Relaxed structures: Co2Al5

Biaxial strain was applied to Co2Al5 in the (100) plane. Positive strain is tensile. The atoms and the rest of the lattice relaxed, so that the only stress is the imposed one.

Co2Al5 (C2/m), +0.8% biaxial strain in the (100) plane, relaxed in LDA (VASP):
{"group": "C2/m", "cell": {"a": 11.579, "b": 2.691, "c": 6.275, "beta": 107.61}, "sites": [["Al", "2d", 0, 0.5, 0.5], ["Al", "4i", 0.098, 0.5, 0.9342], ["Al", "4i", 0.2228, 0, 0.6671], ["Co", "4i", 0.0911, 0, 0.257]]}

Co2Al5 (C2/m), +1.6% biaxial strain in the (100) plane, relaxed in LDA (VASP):
{"group": "C2/m", "cell": {"a": 11.508, "b": 2.713, "c": 6.325, "beta": 107.87}, "sites": [["Al", "2d", 0, 0.5, 0.5], ["Al", "4i", 0.0988, 0.5, 0.9346], ["Al", "4i", 0.223, 0, 0.6657], ["Co", "4i", 0.0904, 0, 0.2557]]}

Co2Al5 (C2/m), +2.4% biaxial strain in the (100) plane, relaxed in LDA (VASP):
{"group": "C2/m", "cell": {"a": 11.428, "b": 2.734, "c": 6.375, "beta": 108.11}, "sites": [["Al", "2d", 0, 0.5, 0.5], ["Al", "4i", 0.0997, 0.5, 0.9351], ["Al", "4i", 0.2231, 0, 0.6643], ["Co", "4i", 0.0896, 0, 0.2544]]}

Co2Al5 (C2/m), +2.4% biaxial strain in the (100) plane, other dimensions held, relaxed in LDA (VASP):
{"group": "C2/m", "cell": {"a": 11.666, "b": 2.734, "c": 6.375, "beta": 107.72}, "sites": [["Al", "2d", 0, 0.5, 0.5], ["Al", "4i", 0.0971, 0.5, 0.9344], ["Al", "4i", 0.2237, 0, 0.6664], ["Co", "4i", 0.0911, 0, 0.2572]]}
